Relaxed structures: BiSbSTe2

In BiSbSTe2, one Sb atom in 7 was replaced by Cd or Pb. All runs used one cell of 35 atoms, in which the atoms and the lattice relaxed.

BiSbSTe2 (R3m), relaxed in r2SCAN+D3(BJ) (VASP):
{"group": "R3m", "cell": {"a": 4.203, "c": 30.155}, "sites": [["Bi", "3a", 0, 0, 0.6107], ["S", "3a", 0, 0, 0.0018], ["Sb", "3a", 0, 0, 0.3897], ["Te", "3a", 0, 0, 0.2176], ["Te", "3a", 0, 0, 0.7801]]}

Cd substituting for Sb in BiSbSTe2 (R3m), 1 in 7, relaxed in r2SCAN+D3(BJ) (VASP):
{"group": "R3", "cell": {"a": 11.08, "c": 30.053}, "sites": [["Bi", "3a", 0, 0, 0.8189], ["Bi", "9b", 0.0479, 0.811, 0.4845], ["Bi", "9b", 0.1456, 0.4309, 0.8179], ["Cd", "3a", 0, 0, 0.0397], ["S", "3a", 0, 0, 0.4286], ["S", "9b", 0.0473, 0.8184, 0.0929], ["S", "9b", 0.1379, 0.4279, 0.4271], ["Sb", "9b", 0.0538, 0.8122, 0.7043], ["Sb", "9b", 0.1381, 0.4266, 0.0376], ["Te", "3a", 0, 0, 0.213], ["Te", "3a", 0, 0, 0.6483], ["Te", "9b", 0.0445, 0.8063, 0.3144], ["Te", "9b", 0.0466, 0.809, 0.8787], ["Te", "9b", 0.1401, 0.4261, 0.6486], ["Te", "9b", 0.1438, 0.4295, 0.2112]]}

Cd substituting for Sb in BiSbSTe2 (R3m), 1 in 7, relaxed in PBE+D3(BJ) (VASP):
{"group": "R3", "cell": {"a": 11.052, "c": 29.092}, "sites": [["Bi", "3a", 0, 0, 0.8945], ["Bi", "9b", 0.0477, 0.2366, 0.5618], ["Bi", "9b", 0.1433, 0.7137, 0.8951], ["Cd", "3a", 0, 0, 0.6768], ["S", "3a", 0, 0, 0.2866], ["S", "9b", 0.0456, 0.2382, 0.9539], ["S", "9b", 0.1498, 0.7135, 0.2882], ["Sb", "9b", 0.0459, 0.2397, 0.3445], ["Sb", "9b", 0.145, 0.7192, 0.6779], ["Te", "3a", 0, 0, 0.0701], ["Te", "3a", 0, 0, 0.4977], ["Te", "9b", 0.0471, 0.2396, 0.7361], ["Te", "9b", 0.0472, 0.2373, 0.1654], ["Te", "9b", 0.1403, 0.7119, 0.0703], ["Te", "9b", 0.1424, 0.7136, 0.4982]]}

Pb substituting for Sb in BiSbSTe2 (R3m), 1 in 7, relaxed in r2SCAN+D3(BJ) (VASP):
{"group": "R3", "cell": {"a": 11.119, "c": 30.196}, "sites": [["Bi", "3a", 0, 0, 0.7527], ["Bi", "9b", 0.0478, 0.2381, 0.4197], ["Bi", "9b", 0.1431, 0.7134, 0.7536], ["Pb", "3a", 0, 0, 0.5329], ["S", "3a", 0, 0, 0.1437], ["S", "9b", 0.044, 0.2348, 0.8112], ["S", "9b", 0.1395, 0.7159, 0.1428], ["Sb", "9b", 0.0445, 0.238, 0.2006], ["Sb", "9b", 0.1461, 0.7184, 0.5332], ["Te", "3a", 0, 0, 0.3599], ["Te", "3a", 0, 0, 0.9227], ["Te", "9b", 0.05, 0.2516, 0.592], ["Te", "9b", 0.0501, 0.2386, 0.0267], ["Te", "9b", 0.1403, 0.7104, 0.9232], ["Te", "9b", 0.1426, 0.7137, 0.3597]]}

Pb substituting for Sb in BiSbSTe2 (R3m), 1 in 7, relaxed in PBE+D3(BJ) (VASP):
{"group": "R3", "cell": {"a": 11.091, "c": 29.234}, "sites": [["Bi", "3a", 0, 0, 0.8196], ["Bi", "9b", 0.0482, 0.8107, 0.4859], ["Bi", "9b", 0.1426, 0.4284, 0.8197], ["Pb", "3a", 0, 0, 0.0373], ["S", "3a", 0, 0, 0.4272], ["S", "9b", 0.0492, 0.8043, 0.0952], ["S", "9b", 0.1428, 0.4306, 0.4268], ["Sb", "9b", 0.0501, 0.8114, 0.7032], ["Sb", "9b", 0.1406, 0.4286, 0.0364], ["Te", "3a", 0, 0, 0.2155], ["Te", "3a", 0, 0, 0.6444], ["Te", "9b", 0.0445, 0.8074, 0.311], ["Te", "9b", 0.0471, 0.8096, 0.8824], ["Te", "9b", 0.1337, 0.4176, 0.6425], ["Te", "9b", 0.1452, 0.4277, 0.2157]]}
